Relaxed structures: Ti3CrMo2N6

In Ti3CrMo2N6, every Mo atom was replaced by Hf or W. Each began in the structure of Ti3CrMo2N6, and the atoms and the lattice relaxed within its symmetry.

Ti3Hf2CrN6 (P-6), held on the lattice of Ti3CrMo2N6, relaxed in PBEsol (VASP) (doubtful):
{"group": "P-6", "cell": {"a": 5.0, "c": 5.531}, "sites": [["Cr", "1a", 0, 0, 0], ["Hf", "1c", "1/3", "2/3", 0], ["Hf", "1d", "1/3", "2/3", 0.5], ["N", "6l", 0.0452, 0.3157, 0.2476], ["Ti", "1b", 0, 0, 0.5], ["Ti", "2i", "2/3", "1/3", 0.2387]]}
